Crystal record: Al5P2BiSb2 (R3m)

Al5P2BiSb2 was derived from B5P2AsSb2 (R3m; itself made from BP by substitution) by rearranging the P and As atoms into a pattern of space group R3m, then replacing As by Bi, then replacing B by Al.

VASP relaxed the cell in r2SCAN, with PBE PAW potentials (Al, P, Sb, Bi_d), a 520 eV cutoff, Gaussian smearing of 0.1 eV. That geometry also served for the hybrid HSE06 (VASP). A copy was also relaxed with PBEsol (VASP).

Computing times, on virtual CPUs of a shared Intel Xeon server
Method | k-points | One run
r2SCAN (VASP) | 8×8×8 | 5.8 min on 2 CPUs
PBEsol (VASP) | 8×8×8 | 2.5 min on 2 CPUs
HSE06 (VASP) | 4×4×4 | 11 min on 16 CPUs
One run is the wall time to compute the 10-atom cell from scratch, at fixed geometry with those k-points, plus any analysis of its bands, orbitals and charges, which differs between methods.

Spin-orbit coupling is left out of the properties listed below, though the crystal holds Bi and Sb. The formation energy's elemental references include orthorhombic P.

Band gap (eV): r2SCAN gives 0.34, HSE06 gives 0.63, PBEsol gives 0.00
Formation energy (eV/atom): r2SCAN gives −0.300, PBEsol gives −0.161
Volume per atom (Å³): r2SCAN gives 26.13, PBEsol gives 25.98
Harmonic-mean hole mass (m_e): r2SCAN gives 0.20

In r2SCAN the valence edge is mainly Bi p; the conduction edge is mainly Al s and P s.

At 0 K, the machine-learned potential SevenNet-0 finds no imaginary vibration in a supercell of 40 atoms.

The crystal is trigonal (R3m). Its primitive cell in POSCAR format:
Al5P2BiSb2
1.0
2.0945 -3.6277 0
2.0945 3.6277 0
-2.0945 1.2092 17.1961
Al Bi P Sb
5 1 2 2
Direct
0.0066 0.0033 0.0099
0.815 0.4075 0.2225
0.5996 0.7998 0.3993
0.3843 0.1921 0.5764
0.1926 0.5963 0.7889
0.9011 0.9506 0.8517
0.5075 0.7538 0.2613
0.2922 0.1461 0.4384
0.0896 0.5448 0.6344
0.7115 0.3558 0.0673